Relaxed structures: Bi2OS2

Shear strain was applied to Bi2OS2 between [100] and [001]. The strain is the decrease of the right angle between them, in hundredths of a radian. Indices refer to the conventional cell of the ordered crystal (Ibam). Only the atoms relaxed in the strained cells.

Bi2OS2 (Ibam), relaxed in r2SCAN (our DFT code):
{"group": "Ibam", "cell": {"a": 6.871, "b": 11.292, "c": 5.733}, "sites": [["Bi", "8j", 0.223, 0.0923, 0.5], ["O", "4a", 0, 0, 0.25], ["S", "8j", 0.1521, 0.3719, 0.5]]}

Bi2OS2 (Ibam), relaxed in r2SCAN+D3(BJ) (our DFT code):
{"group": "Ibam", "cell": {"a": 6.83, "b": 11.112, "c": 5.693}, "sites": [["Bi", "8j", 0.2228, 0.0953, 0.5], ["O", "4a", 0, 0, 0.25], ["S", "8j", 0.1513, 0.369, 0.5]]}

Bi2OS2 (Ibam), relaxed in LDA (CP2K):
{"group": "Ibam", "cell": {"a": 6.805, "b": 10.93, "c": 5.643}, "sites": [["Bi", "8j", 0.223, 0.1001, 0.5], ["O", "4a", 0, 0, 0.25], ["S", "8j", 0.1473, 0.3658, 0.5]]}

Bi2OS2 (Ibam), +1.5% shear strain between [100] and [001], relaxed in r2SCAN (our DFT code):
{"group": "C2/c", "cell": {"a": 8.883, "b": 11.292, "c": 5.733, "beta": 129.33}, "sites": [["Bi", "8f", 0.2229, 0.0924, 0.2092], ["O", "4e", 0, 0.0003, 0.75], ["S", "8f", 0.1519, 0.3718, 0.1492]]}

Bi2OS2 (Ibam), +1.5% shear strain between [100] and [001], relaxed in PBEsol (our DFT code):
{"group": "C2/c", "cell": {"a": 8.807, "b": 10.985, "c": 5.655, "beta": 129.08}, "sites": [["Bi", "8f", 0.2234, 0.098, 0.2177], ["O", "4e", 0, 0.0005, 0.75], ["S", "8f", 0.1479, 0.3665, 0.1479]]}

Bi2OS2 (Ibam), +1.5% shear strain between [100] and [001], relaxed in r2SCAN+D3(BJ) (our DFT code):
{"group": "C2/c", "cell": {"a": 8.826, "b": 11.113, "c": 5.693, "beta": 129.3}, "sites": [["Bi", "8f", 0.2227, 0.0953, 0.2135], ["O", "4e", 0, 0.0004, 0.75], ["S", "8f", 0.1511, 0.369, 0.1498]]}

Bi2OS2 (Ibam), +1.5% shear strain between [100] and [001], relaxed in LDA (CP2K):
{"group": "C2/c", "cell": {"a": 8.776, "b": 10.93, "c": 5.643, "beta": 129.15}, "sites": [["Bi", "8f", 0.2228, 0.1003, 0.2167], ["O", "4e", 0, 0.0004, 0.75], ["S", "8f", 0.147, 0.3657, 0.1472]]}

Bi2OS2 (Ibam), +3% shear strain between [100] and [001], relaxed in r2SCAN (our DFT code):
{"group": "C2/c", "cell": {"a": 8.817, "b": 11.292, "c": 5.734, "beta": 128.83}, "sites": [["Bi", "8f", 0.2227, 0.0926, 0.2022], ["O", "4e", 0, 0.0008, 0.75], ["S", "8f", 0.1513, 0.3718, 0.1481]]}

Bi2OS2 (Ibam), +3% shear strain between [100] and [001], relaxed in PBEsol (our DFT code):
{"group": "C2/c", "cell": {"a": 8.742, "b": 10.985, "c": 5.655, "beta": 128.57}, "sites": [["Bi", "8f", 0.2234, 0.0981, 0.2125], ["O", "4e", 0, 0.001, 0.75], ["S", "8f", 0.1476, 0.3664, 0.1477]]}

Bi2OS2 (Ibam), +3% shear strain between [100] and [001], relaxed in r2SCAN+D3(BJ) (our DFT code):
{"group": "C2/c", "cell": {"a": 8.76, "b": 11.113, "c": 5.693, "beta": 128.79}, "sites": [["Bi", "8f", 0.2225, 0.0955, 0.2073], ["O", "4e", 0, 0.0009, 0.75], ["S", "8f", 0.1506, 0.369, 0.149]]}

Bi2OS2 (Ibam), +3% shear strain between [100] and [001], relaxed in LDA (CP2K):
{"group": "C2/c", "cell": {"a": 8.71, "b": 10.93, "c": 5.644, "beta": 128.64}, "sites": [["Bi", "8f", 0.2227, 0.1003, 0.2112], ["O", "4e", 0, 0.0008, 0.75], ["S", "8f", 0.1466, 0.3656, 0.1471]]}

Bi2OS2 (Ibam), +4.5% shear strain between [100] and [001], relaxed in r2SCAN (our DFT code):
{"group": "C2/c", "cell": {"a": 8.751, "b": 11.292, "c": 5.735, "beta": 128.32}, "sites": [["Bi", "8f", 0.2226, 0.0928, 0.1978], ["O", "4e", 0, 0.0013, 0.75], ["S", "8f", 0.1507, 0.3718, 0.1477]]}

Bi2OS2 (Ibam), +4.5% shear strain between [100] and [001], relaxed in PBEsol (our DFT code):
{"group": "C2/c", "cell": {"a": 8.676, "b": 10.985, "c": 5.656, "beta": 128.06}, "sites": [["Bi", "8f", 0.2233, 0.0981, 0.2081], ["O", "4e", 0, 0.0016, 0.75], ["S", "8f", 0.147, 0.3664, 0.1475]]}

Bi2OS2 (Ibam), +4.5% shear strain between [100] and [001], relaxed in r2SCAN+D3(BJ) (our DFT code):
{"group": "C2/c", "cell": {"a": 8.695, "b": 11.113, "c": 5.694, "beta": 128.28}, "sites": [["Bi", "8f", 0.2224, 0.0957, 0.2023], ["O", "4e", 0, 0.0015, 0.75], ["S", "8f", 0.1499, 0.3689, 0.1484]]}

Bi2OS2 (Ibam), +4.5% shear strain between [100] and [001], relaxed in LDA (CP2K):
{"group": "C2/c", "cell": {"a": 8.645, "b": 10.93, "c": 5.644, "beta": 128.13}, "sites": [["Bi", "8f", 0.2226, 0.1003, 0.2064], ["O", "4e", 0, 0.0013, 0.75], ["S", "8f", 0.146, 0.3656, 0.147]]}
